Relaxed structures: BiSbSe2Te

In BiSbSe2Te, one Te atom in 7 was replaced by As, Br or I. All runs used one cell of 35 atoms, in which the atoms and the lattice relaxed.

BiSbSe2Te (R3m), relaxed in r2SCAN+D3(BJ):
{"group": "R3m", "cell": {"a": 4.171, "c": 29.749}, "sites": [["Bi", "3a", 0, 0, 0.3914], ["Sb", "3a", 0, 0, 0.5996], ["Se", "3a", 0, 0, 0.7769], ["Se", "3a", 0, 0, 0.9949], ["Te", "3a", 0, 0, 0.2081]]}

As substituting for Te in BiSbSe2Te (R3m), 1 in 7, relaxed in r2SCAN+D3(BJ):
{"group": "R3", "cell": {"a": 10.962, "c": 29.663}, "sites": [["As", "3a", 0, 0, 0.0763], ["Bi", "3a", 0, 0, 0.8936], ["Bi", "9b", 0.0455, 0.8088, 0.5608], ["Bi", "9b", 0.1424, 0.4274, 0.8933], ["Sb", "3a", 0, 0, 0.6853], ["Sb", "9b", 0.0496, 0.8099, 0.3525], ["Sb", "9b", 0.1541, 0.4431, 0.6914], ["Se", "3a", 0, 0, 0.2914], ["Se", "3a", 0, 0, 0.5071], ["Se", "9b", 0.0469, 0.8104, 0.1737], ["Se", "9b", 0.0481, 0.8078, 0.9573], ["Se", "9b", 0.1426, 0.4307, 0.5075], ["Se", "9b", 0.146, 0.4301, 0.2898], ["Te", "9b", 0.0477, 0.8089, 0.7451], ["Te", "9b", 0.1447, 0.4274, 0.0786]]}

As substituting for Te in BiSbSe2Te (R3m), 1 in 7, relaxed in PBE+D3(BJ):
{"group": "R3", "cell": {"a": 10.95, "c": 28.806}, "sites": [["As", "3a", 0, 0, 0.0806], ["Bi", "3a", 0, 0, 0.8925], ["Bi", "9b", 0.0449, 0.8081, 0.5595], ["Bi", "9b", 0.1421, 0.4278, 0.892], ["Sb", "3a", 0, 0, 0.6872], ["Sb", "9b", 0.0501, 0.8105, 0.3543], ["Sb", "9b", 0.1542, 0.443, 0.6927], ["Se", "3a", 0, 0, 0.2909], ["Se", "3a", 0, 0, 0.5031], ["Se", "9b", 0.0467, 0.811, 0.1694], ["Se", "9b", 0.0481, 0.8084, 0.9572], ["Se", "9b", 0.1433, 0.4297, 0.2901], ["Se", "9b", 0.1433, 0.4295, 0.5035], ["Te", "9b", 0.0476, 0.809, 0.7488], ["Te", "9b", 0.1446, 0.4275, 0.0822]]}

Br substituting for Te in BiSbSe2Te (R3m), 1 in 7, relaxed in r2SCAN+D3(BJ):
{"group": "R3", "cell": {"a": 11.139, "c": 29.415}, "sites": [["Bi", "3a", 0, 0, 0.1811], ["Bi", "9b", 0.0481, 0.8065, 0.8449], ["Bi", "9b", 0.1458, 0.4299, 0.1803], ["Br", "3a", 0, 0, 0.3598], ["Sb", "3a", 0, 0, 0.9751], ["Sb", "9b", 0.0445, 0.8078, 0.6398], ["Sb", "9b", 0.1332, 0.4168, 0.9682], ["Se", "3a", 0, 0, 0.576], ["Se", "3a", 0, 0, 0.7952], ["Se", "9b", 0.0472, 0.8102, 0.4612], ["Se", "9b", 0.0485, 0.8094, 0.2427], ["Se", "9b", 0.1329, 0.4277, 0.5797], ["Se", "9b", 0.1445, 0.4263, 0.7952], ["Te", "9b", 0.0493, 0.8093, 0.0304], ["Te", "9b", 0.1411, 0.4288, 0.3632]]}

Br substituting for Te in BiSbSe2Te (R3m), 1 in 7, relaxed in PBE+D3(BJ):
{"group": "R3", "cell": {"a": 11.119, "c": 28.555}, "sites": [["Bi", "3a", 0, 0, 0.8939], ["Bi", "9b", 0.0477, 0.807, 0.5583], ["Bi", "9b", 0.1451, 0.4296, 0.8932], ["Br", "3a", 0, 0, 0.0758], ["Sb", "3a", 0, 0, 0.6904], ["Sb", "9b", 0.0445, 0.8081, 0.3555], ["Sb", "9b", 0.1337, 0.4172, 0.6842], ["Se", "3a", 0, 0, 0.2909], ["Se", "3a", 0, 0, 0.5054], ["Se", "9b", 0.0477, 0.809, 0.9574], ["Se", "9b", 0.0481, 0.8108, 0.1717], ["Se", "9b", 0.1361, 0.4285, 0.2935], ["Se", "9b", 0.144, 0.4271, 0.5054], ["Te", "9b", 0.0493, 0.8094, 0.7485], ["Te", "9b", 0.1411, 0.4289, 0.0815]]}

I substituting for Te in BiSbSe2Te (R3m), 1 in 7, relaxed in r2SCAN+D3(BJ):
{"group": "R3", "cell": {"a": 11.166, "c": 29.515}, "sites": [["Bi", "3a", 0, 0, 0.7525], ["Bi", "9b", 0.0497, 0.8082, 0.4168], ["Bi", "9b", 0.1461, 0.4293, 0.7519], ["I", "3a", 0, 0, 0.9362], ["Sb", "3a", 0, 0, 0.5455], ["Sb", "9b", 0.0438, 0.8076, 0.2106], ["Sb", "9b", 0.1306, 0.4139, 0.5388], ["Se", "3a", 0, 0, 0.1476], ["Se", "3a", 0, 0, 0.3672], ["Se", "9b", 0.0483, 0.81, 0.8143], ["Se", "9b", 0.0483, 0.8088, 0.0337], ["Se", "9b", 0.1357, 0.4266, 0.1504], ["Se", "9b", 0.1439, 0.427, 0.3671], ["Te", "9b", 0.0488, 0.8102, 0.6008], ["Te", "9b", 0.1407, 0.4299, 0.9339]]}

I substituting for Te in BiSbSe2Te (R3m), 1 in 7, relaxed in PBE+D3(BJ):
{"group": "R3", "cell": {"a": 11.151, "c": 28.587}, "sites": [["Bi", "3a", 0, 0, 0.8937], ["Bi", "9b", 0.05, 0.8091, 0.5585], ["Bi", "9b", 0.1455, 0.4293, 0.8934], ["I", "3a", 0, 0, 0.0805], ["Sb", "3a", 0, 0, 0.6896], ["Sb", "9b", 0.0436, 0.8075, 0.355], ["Sb", "9b", 0.1308, 0.414, 0.6833], ["Se", "3a", 0, 0, 0.291], ["Se", "3a", 0, 0, 0.5057], ["Se", "9b", 0.0476, 0.8096, 0.9576], ["Se", "9b", 0.0489, 0.8089, 0.1728], ["Se", "9b", 0.1396, 0.4275, 0.2927], ["Se", "9b", 0.1433, 0.4281, 0.5057], ["Te", "9b", 0.0489, 0.8101, 0.7478], ["Te", "9b", 0.1406, 0.4296, 0.0809]]}
